Nb3C2N (P6322)

This crystal was built from NbN (P63/mmc) by replacing 66.7% of the N by C in an ordered pattern.

How was it computed?
We optimised the atoms and lattice with plane-wave PBEsol in Quantum ESPRESSO, keeping the symmetry. For comparison we relaxed it with the machine-learned potential PET-OMAD-S.

Computing times, on virtual CPUs of a shared server
Method | k-points | One run
PBEsol (Quantum ESPRESSO) | 8×8×6 | 2 min on 4 CPUs
SCAN (VASP) | 8×8×6 | not given
PET-OMAD-S | n/a | under 1 s on 1 CPU
One run is the wall time to compute the 12-atom cell from scratch, at fixed geometry with those k-points, plus any analysis of its bands, orbitals and charges, which differs between methods.

The density of states is a broadened average over interpolated bands, and can be 20% or more from the value at the Fermi level itself. The formation energy's elemental references include diamond-cubic C.

Where are the atoms?
data_Nb3C2N
_symmetry_space_group_name_H-M 'P6322'
_symmetry_Int_Tables_number 182
_cell_length_a 5.272
_cell_length_b 5.272
_cell_length_c 5.369
_cell_angle_alpha 90
_cell_angle_beta 90
_cell_angle_gamma 120
loop_
_atom_site_label
_atom_site_fract_x
_atom_site_fract_y
_atom_site_fract_z
C1 0 0 0.25
C2 0.3333 0.6667 0.25
N1 0.6667 0.3333 0.25
Nb1 0 0.6668 0

What does the calculation predict?
Property | Method and value
Formation energy (eV/atom) | PBEsol gives −0.821, PET-OMAD-S gives −0.851
Volume per atom (Å³) | PBEsol gives 10.77, PET-OMAD-S gives 10.75
Bulk modulus (GPa) | PET-OMAD-S gives 292
Density of states within 0.4 eV of E_F (states/eV per atom) | PBEsol gives 0.44

It has no band gap in PBEsol, and the states at the Fermi level are mainly Nb d.

What has been measured?
A sample of this composition has been made, with a cell that fits Fm-3m (McLeod et al., 2024).

What is known of its stability?
At 0 K, PET-OMAD-S finds no imaginary vibration at the zone centre. Its PBEsol energy of mixing from NbN and NbC in the P63/mmc structure is −9 meV/atom.